Relaxed structures: BaCaSn2O6

One point defect at a time was put into BaCaSn2O6: Sn vacancy; Ca-on-Ba antisite. The perfect cell has 40 atoms. Its lattice was held, and the atoms relaxed.

BaCaSn2O6 (Pmn21), relaxed in r2SCAN:
{"group": "Pmn2_1", "cell": {"a": 8.077, "b": 5.786, "c": 5.718}, "sites": [["Ba", "2a", 0, 0.7571, 0.0005], ["Ca", "2a", 0, 0.2981, 0.5188], ["O", "2a", 0, 0.2409, 0.0965], ["O", "2a", 0, 0.7198, 0.4545], ["O", "4b", 0.2039, 0.0386, 0.711], ["O", "4b", 0.2177, 0.5078, 0.7603], ["Sn", "4b", 0.2489, 0.2448, 0.0024]]}

A neutral Sn vacancy in BaCaSn2O6 (Pmn21), 40-atom cell, spin-polarized, relaxed in r2SCAN:
39
Lattice="0 -5.7862 -5.7179 0 5.7862 -5.7179 8.0766 0 -5.7179" pbc="T T T"
Sn 6.046 -1.398 -14.28
O 6.484 0.248 -13.12
O 6.246 -2.75 -12.706
O 6.4 3.004 -12.74
O 4.198 1.512 -11.584
Ca 4.184 -1.676 -11.418
Sn 6.19 1.408 -11.412
O 7.774 -4.215 -10.687
O 2.46 -0.557 -10.279
O 5.757 -0.282 -10.223
O 2.371 -2.865 -10.017
O 2.258 2.911 -9.931
O 5.843 -3.042 -9.836
O 5.891 2.758 -9.824
O 0.013 -1.642 -8.818
Ba 3.908 1.343 -8.809
Sn 2.047 -1.45 -8.492
Sn 6.05 -1.391 -8.502
Ca 7.949 1.772 -8.474
Ba 3.942 -4.373 -8.39
Ca 0.017 1.768 -8.404
O 4.079 -1.413 -7.966
O 4.035 4.491 -7.997
O 1.657 0.259 -7.436
O 6.41 0.286 -7.378
O 1.852 -2.903 -7.159
O 1.69 2.974 -7.102
O 3.988 1.724 -6.132
Sn 2.026 1.431 -5.758
Ba 0.108 -1.545 -5.708
Sn 5.891 1.366 -5.734
Ba 0.078 4.565 -5.699
Ca 3.956 -1.916 -5.604
O 0.067 1.382 -5.148
O 5.587 -0.304 -4.56
O 2.461 -0.185 -4.584
O 0.001 -1.48 -3.089
Sn 2.084 -1.423 -2.903
O 1.37 0.194 -1.908

A neutral Sn vacancy in BaCaSn2O6 (Pmn21), 40-atom cell, spin-polarized, relaxed in PBEsol:
39
Lattice="0 -5.7832 -5.7081 0 5.7832 -5.7081 8.0603 0 -5.7081" pbc="T T T"
O 8.059 -1.665 -14.573
Sn 6.029 -1.389 -14.253
O 6.485 0.276 -13.12
O 6.258 -2.727 -12.664
O 6.44 3.026 -12.685
O 4.209 1.58 -11.549
Ca 4.165 -1.706 -11.38
Sn 6.199 1.404 -11.384
O 7.743 -4.22 -10.666
O 2.481 -0.558 -10.256
O 5.721 -0.307 -10.222
O 2.419 -2.912 -9.993
O 2.267 2.939 -9.913
O 5.745 -3.052 -9.793
O 5.849 2.731 -9.774
O 8.046 -1.547 -8.836
Ba 3.873 1.305 -8.838
Sn 2.035 -1.452 -8.5
Sn 6.029 -1.391 -8.481
Ca 0.003 1.788 -8.412
Ca 7.963 1.768 -8.432
Ba 3.907 -4.375 -8.316
O 4.061 -1.419 -7.903
O 4.032 4.508 -7.946
O 1.617 0.264 -7.444
O 6.419 0.3 -7.387
O 1.799 -2.907 -7.161
O 1.649 2.98 -7.073
O 3.981 1.725 -6.198
Sn 2.019 1.417 -5.756
Ba 0.113 -1.555 -5.696
Sn 5.876 1.359 -5.72
Ba 0.121 4.66 -5.717
Ca 3.971 -1.891 -5.58
O 0.075 1.325 -5.08
O 5.556 -0.332 -4.573
O 2.488 -0.213 -4.608
Sn 2.074 -1.395 -2.878
O 1.425 0.244 -1.921

A neutral Ca-on-Ba antisite in BaCaSn2O6 (Pmn21), 40-atom cell, relaxed in r2SCAN:
40
Lattice="0 -5.7862 -5.7179 0 5.7862 -5.7179 8.0766 0 -5.7179" pbc="T T T"
Sn 6.078 -1.419 -14.318
O 6.437 0.254 -13.12
O 6.38 -2.838 -12.813
O 6.443 3.062 -12.667
O 4.037 1.651 -11.712
Sn 1.998 1.408 -11.425
Sn 6.087 1.443 -11.414
Ca 4.02 -1.72 -11.325
O 2.392 -0.263 -10.277
O 5.68 -0.235 -10.233
O 2.321 -2.985 -9.9
O 5.858 -2.995 -9.887
O 2.218 2.791 -9.887
O 5.756 2.801 -9.9
O 0 -1.6 -9.084
Ba 4.039 -4.415 -8.582
Sn 1.999 -1.419 -8.6
Ba 4.038 1.371 -8.582
Sn 6.06 -1.42 -8.537
Ca 0 1.76 -8.479
Sn 2.016 4.366 -8.537
O 4.038 -1.414 -8.023
O 4.039 4.372 -8.023
O 1.639 0.254 -7.402
O 6.483 0.197 -7.339
O 1.696 -2.838 -7.095
O 1.634 3.062 -6.949
O 4.039 1.651 -5.994
Ca 0 4.516 -5.792
Ba 0 -1.38 -5.699
Sn 1.99 1.443 -5.696
Sn 6.079 1.408 -5.707
Ca 4.057 -1.72 -5.607
O 0 -4.527 -5.166
O 0 1.342 -5.133
O 5.684 -0.263 -4.56
O 2.397 -0.235 -4.515
O 0 -1.597 -3.143
Ca 0 1.72 -2.772
O 1.594 0.197 -1.621

A neutral Ca-on-Ba antisite in BaCaSn2O6 (Pmn21), 40-atom cell, relaxed in PBEsol:
40
Lattice="0 -5.7832 -5.7081 0 5.7832 -5.7081 8.0603 0 -5.7081" pbc="T T T"
Sn 6.066 -1.416 -14.294
O 6.448 0.27 -13.113
O 6.401 -2.832 -12.787
O 6.462 3.069 -12.633
O 4.029 1.669 -11.725
Sn 1.993 1.408 -11.405
Sn 6.075 1.442 -11.392
Ca 4.017 -1.735 -11.293
O 2.413 -0.271 -10.272
O 5.646 -0.247 -10.228
O 2.357 -2.987 -9.876
O 5.809 -2.995 -9.865
O 2.251 2.789 -9.865
O 5.704 2.796 -9.876
O 0 -1.626 -9.109
Ba 4.032 -4.429 -8.573
Sn 1.994 -1.416 -8.586
Ba 4.028 1.354 -8.573
Sn 6.044 -1.419 -8.52
Ca 0 1.774 -8.452
Sn 2.016 4.365 -8.52
O 4.027 -1.401 -7.971
O 4.033 4.382 -7.971
O 1.612 0.27 -7.405
O 6.5 0.208 -7.338
O 1.66 -2.832 -7.079
O 1.598 3.069 -6.925
O 4.031 1.669 -6.017
Ca 0 4.533 -5.795
Ba 0 -1.365 -5.692
Sn 1.985 1.442 -5.684
Sn 6.067 1.408 -5.696
Ca 4.044 -1.735 -5.585
O 0 -4.539 -5.118
O 0 1.317 -5.086
O 5.647 -0.271 -4.564
O 2.414 -0.247 -4.52
O 0 -1.628 -3.168
Ca 0 1.734 -2.755
O 1.56 0.208 -1.63

A neutral Ca-on-Ba antisite in BaCaSn2O6 (Pmn21), 40-atom cell, relaxed in HSE06:
40
Lattice="0 -5.7768 -5.7061 0 5.7768 -5.7061 8.0632 0 -5.7061" pbc="T T T"
Sn 6.066 -1.418 -14.288
O 6.421 0.249 -13.088
O 6.373 -2.829 -12.782
O 6.43 3.056 -12.642
O 4.03 1.646 -11.695
Sn 1.995 1.408 -11.402
Sn 6.076 1.441 -11.39
Ca 4.012 -1.716 -11.302
O 2.387 -0.257 -10.25
O 5.675 -0.232 -10.209
O 2.319 -2.983 -9.877
O 5.843 -2.992 -9.865
O 2.22 2.784 -9.865
O 5.744 2.794 -9.877
O 0 -1.594 -9.062
Ba 4.032 -4.412 -8.567
Sn 1.997 -1.418 -8.582
Ba 4.031 1.365 -8.567
Sn 6.05 -1.419 -8.521
Ca 0 1.754 -8.462
Sn 2.013 4.358 -8.521
O 4.032 -1.409 -8.012
O 4.031 4.368 -8.012
O 1.642 0.249 -7.382
O 6.464 0.195 -7.323
O 1.69 -2.829 -7.076
O 1.633 3.056 -6.936
O 4.033 1.646 -5.988
Ca 0 4.508 -5.78
Ba 0 -1.372 -5.688
Sn 1.988 1.441 -5.684
Sn 6.068 1.408 -5.695
Ca 4.051 -1.716 -5.596
O 0 -4.517 -5.162
O 0 1.338 -5.129
O 5.676 -0.257 -4.544
O 2.388 -0.232 -4.502
O 0 -1.597 -3.141
Ca 0 1.718 -2.764
O 1.599 0.195 -1.616
